Crystal record: SbO2Br (P4/mmm)

SbO2Br was modelled from TaO2F (P4/mmm) by replacing F by Br, then replacing Ta by Sb.

Method
PBE: plane-wave DFT (GPAW), gave the structure
MACE-MPA-0: machine-learned potential, relaxed for itself

Computing times, on virtual CPUs of a shared server
Method | k-points | One run
PBE (GPAW) | 10×10×7 | 2.3 min on 2 CPUs
r2SCAN (VASP) | 10×10×7 | not given
MACE-MPA-0 | n/a | under 1 s on 1 CPU
One run is the wall time to compute the 4-atom cell from scratch, at fixed geometry with those k-points, plus any analysis of its bands, orbitals and charges, which differs between methods.

A machine-learned potential finds that this structure, once disturbed, distorts and gains at least 213 meV per atom. The density of states is a broadened average over interpolated bands, and can be 20% or more from the value at the Fermi level itself. The orbitals' densities at the program's own Fermi level add up to more than the PBE density of states. Two such values in three are over 10% too low, and some by half. The formation energy's elemental references include the Br2 molecule. The Fermi velocity is from interpolated bands, which at times puts it 10 to 20% too low.

Structure
data_SbO2Br
_symmetry_space_group_name_H-M 'P4/mmm'
_symmetry_Int_Tables_number 123
_cell_length_a 3.881
_cell_length_b 3.881
_cell_length_c 5.485
_cell_angle_alpha 90
_cell_angle_beta 90
_cell_angle_gamma 90
loop_
_atom_site_label
_atom_site_fract_x
_atom_site_fract_y
_atom_site_fract_z
O1 0 0.5 0
Br1 0 0 0.5
Sb1 0 0 0

Properties
Property | PBE | MACE-MPA-0
Formation energy (eV/atom) | −0.717 | n/a
Volume per atom (Å³) | 20.66 | 20.86
Bulk modulus (GPa) | n/a | 76
Density of states at E_F (states/eV per atom) | 0.39 | n/a
Mean Fermi velocity (10⁵ m/s) | 2.3 | n/a

It has no band gap in PBE, and the states at the Fermi level are mainly Br p and O p. Local-orbital PBE in the program CP2K disagrees on the formation energy, giving −0.530 eV/atom.

Stability
At 0 K, MACE-MPA-0 finds it unstable, with imaginary vibration at the zone centre (down to 124i cm⁻¹).